Relaxed structures: BaIr2O6

One point defect at a time was put into BaIr2O6: O vacancy; Ir vacancy; O interstitial. The perfect cell has 27 atoms. Its lattice was held, and the atoms relaxed.

BaIr2O6 (P-31m), relaxed in r2SCAN:
{"group": "P-31m", "cell": {"a": 5.317, "c": 5.542}, "sites": [["Ba", "1a", 0, 0, 0], ["Ir", "2d", "1/3", "2/3", 0.5], ["O", "6k", 0, 0.3949, 0.3068]]}

BaIr2O6 (P-31m), relaxed in PBEsol:
{"group": "P-31m", "cell": {"a": 5.312, "c": 5.46}, "sites": [["Ba", "1a", 0, 0, 0], ["Ir", "2d", "1/3", "2/3", 0.5], ["O", "6k", 0, 0.3932, 0.3051]]}

A neutral O vacancy in BaIr2O6 (P-31m), 27-atom cell, relaxed in r2SCAN:
26
Lattice="2.6586 4.6049 -5.5418 2.6586 -4.6049 -5.5418 -5.3173 0 -5.5418" pbc="T T T"
O -1.592 -2.856 -12.836
O -1.592 2.856 -12.836
O 3.223 0 -12.642
Ba -0.128 0 -11.04
O -3.076 0 -9.494
O -1.046 -2.043 -9.443
O -1.046 2.043 -9.443
O 1.615 -2.892 -9.329
O 1.934 0 -9.256
O 1.615 2.892 -9.329
Ir -2.642 -1.564 -8.385
Ir -2.642 1.564 -8.385
Ir 0.005 -3.163 -8.252
Ir 2.629 -1.563 -8.294
Ir 2.629 1.563 -8.294
Ir 0.005 3.163 -8.252
O -1.952 0 -7.375
O -1.687 -2.885 -7.301
O -1.687 2.885 -7.301
O 3.172 0 -7.223
O 1.109 -1.963 -7.139
O 1.109 1.963 -7.139
Ba 0.084 0 -5.574
Ba -5.281 0 -5.54
O 1.576 -2.834 -3.859
O 1.576 2.834 -3.859

A neutral O vacancy in BaIr2O6 (P-31m), 27-atom cell, relaxed in PBEsol:
26
Lattice="2.656 4.6004 -5.4603 2.656 -4.6004 -5.4603 -5.3121 0 -5.4603" pbc="T T T"
O -1.609 -2.848 -12.648
O -1.609 2.848 -12.648
O 3.249 0 -12.379
Ba -0.178 0 -10.867
O -1.026 -2 -9.262
O -3.062 0 -9.342
O -1.026 2 -9.262
O 1.606 -2.941 -9.187
O 1.962 0 -9.202
O 1.606 2.941 -9.187
Ir -2.634 -1.562 -8.24
Ir 2.616 -1.558 -8.212
Ir -2.634 1.562 -8.24
Ir 2.616 1.558 -8.212
Ir 0 -3.214 -8.114
Ir 0 3.214 -8.114
O -1.702 -2.946 -7.205
O -1.979 0 -7.205
O 3.192 0 -7.163
O -1.702 2.946 -7.205
O 1.081 -1.875 -7.087
O 1.081 1.875 -7.087
Ba 0.096 0 -5.484
Ba -5.205 0 -5.413
O 1.587 -2.818 -3.827
O 1.587 2.818 -3.827

A neutral Ir vacancy in BaIr2O6 (P-31m), 27-atom cell, relaxed in r2SCAN:
{"group": "R32", "cell": {"a": 9.21, "c": 16.625}, "sites": [["Ba", "9e", 0, 0.6576, 0.5], ["Ir", "6c", 0, 0, 0.3361], ["Ir", "9d", 0, 0.3228, 0], ["O", "18f", 0.0504, 0.2262, 0.0802], ["O", "18f", 0.0822, 0.206, 0.7244], ["O", "18f", 0.0873, 0.2124, 0.3927]]}

A neutral Ir vacancy in BaIr2O6 (P-31m), 27-atom cell, relaxed in PBEsol:
{"group": "R32", "cell": {"a": 9.201, "c": 16.381}, "sites": [["Ba", "9e", 0, 0.6588, 0.5], ["Ir", "6c", 0, 0, 0.336], ["Ir", "9d", 0, 0.3231, 0], ["O", "18f", 0.0526, 0.2257, 0.0807], ["O", "18f", 0.0826, 0.2066, 0.7251], ["O", "18f", 0.0869, 0.2123, 0.3933]]}

A neutral O interstitial in BaIr2O6 (P-31m), 27-atom cell, relaxed in r2SCAN:
28
Lattice="2.6586 4.6049 -5.5418 2.6586 -4.6049 -5.5418 -5.3173 0 -5.5418" pbc="T T T"
O -1.727 -2.881 -13.02
O 0.749 -1.563 -13.001
O 3.122 0.137 -12.794
O -1.537 2.827 -12.794
Ba 0.002 0.113 -11.105
O 1.538 -2.679 -9.528
O -1.105 -1.805 -9.528
O -3.185 0.047 -9.528
O 2.047 0.113 -9.379
O -1.02 1.884 -9.379
O 1.549 2.793 -9.154
Ir 2.658 -1.505 -8.471
Ir -2.727 1.604 -8.471
Ir -0.016 -2.974 -8.41
Ir -2.663 -1.446 -8.41
Ir 2.726 1.543 -8.261
Ir -0.122 3.187 -8.261
O 3.495 -0.078 -7.459
O -1.589 -2.643 -7.297
O 1.065 -1.754 -7.344
O -2.146 0.101 -7.344
O 1.524 1.344 -6.773
O 0.307 2.047 -6.773
Ba 2.663 -4.487 -5.561
Ba -0.226 -0.282 -5.485
O 1.541 2.779 -4.074
O 1.532 -2.628 -3.962
O -3.137 0.067 -3.962

A neutral O interstitial in BaIr2O6 (P-31m), 27-atom cell, relaxed in PBEsol:
28
Lattice="2.656 4.6004 -5.4603 2.656 -4.6004 -5.4603 -5.3121 0 -5.4603" pbc="T T T"
O -1.724 -2.877 -12.806
O 0.748 -1.55 -12.801
O 3.133 0.135 -12.599
O -1.545 2.836 -12.599
Ba 0.005 0.118 -10.938
O 1.548 -2.691 -9.388
O -1.096 -1.788 -9.395
O -3.199 0.05 -9.388
O 2.046 0.107 -9.258
O -1.026 1.88 -9.258
O 1.543 2.783 -9.041
Ir -0.016 -2.972 -8.286
Ir 2.658 -1.503 -8.34
Ir -2.661 -1.445 -8.286
Ir -2.725 1.605 -8.34
Ir 2.723 1.54 -8.144
Ir -0.122 3.183 -8.144
O 3.501 -0.072 -7.34
O -1.593 -2.649 -7.178
O 1.059 -1.741 -7.228
O -2.132 0.101 -7.228
O 1.516 1.328 -6.671
O 0.298 2.032 -6.671
Ba 2.658 -4.487 -5.476
Ba -0.226 -0.282 -5.406
O 1.546 2.788 -4.022
O 1.539 -2.634 -3.916
O -3.145 0.07 -3.916
